Computed properties of Ag3CuNi2Sn2 (Pm)

This crystal was modelled from Ag3CuPd2Sn2 (Pm; itself made from Ag3Sn by substitution) by replacing Pd by Ni.

The geometry is from PBEsol (420 eV cutoff) under symmetry constraints. Values from the machine-learned potential PET-OMat-S follow a separate relaxation.

Computing times, on virtual CPUs of a shared Intel Xeon (Granite Rapids) server
Method | k-points | One run
PBEsol | 8×8×7 | 2.2 min on 4 CPUs
PET-OMat-S | n/a | under 1 s on 1 CPU
One run is the wall time to compute the 8-atom cell from scratch, at fixed geometry with those k-points, plus any analysis of its bands, orbitals and charges, which differs between methods.

The density of states is a broadened average over interpolated bands, and can be 20% or more from the value at the Fermi level itself. The properties listed below are for a state with no moment on Ni.

Property | Method and value
Formation energy (eV/atom) | PBEsol gives 0.000, PET-OMat-S gives 0.027
Volume per atom (Å³) | PBEsol gives 15.41, PET-OMat-S gives 16.17
Bulk modulus (GPa) | PET-OMat-S gives 101
Density of states at E_F (states/eV per atom) | PBEsol gives 0.44

It has no band gap in PBEsol, and the states at the Fermi level are mainly Ni d and Sn p.

At 0 K, PET-OMat-S finds a vibration that is very soft or unstable.

Monoclinic, Pm (No. 6), with a = 4.648 Å, b = 4.447 Å, c = 5.965 Å, β = 90.4°
Cu 1b (0.824, 1/2, 0.247)
Ni 1a (0.185, 0, 0.253), 1b (0.799, 1/2, 0.753)
Ag 1b (0.306, 1/2, 0.008), 1a (0.697, 0, 0.490), 1a (0.185, 0, 0.749)
Sn 1a (0.706, 0, 0.009), 1b (0.298, 1/2, 0.491)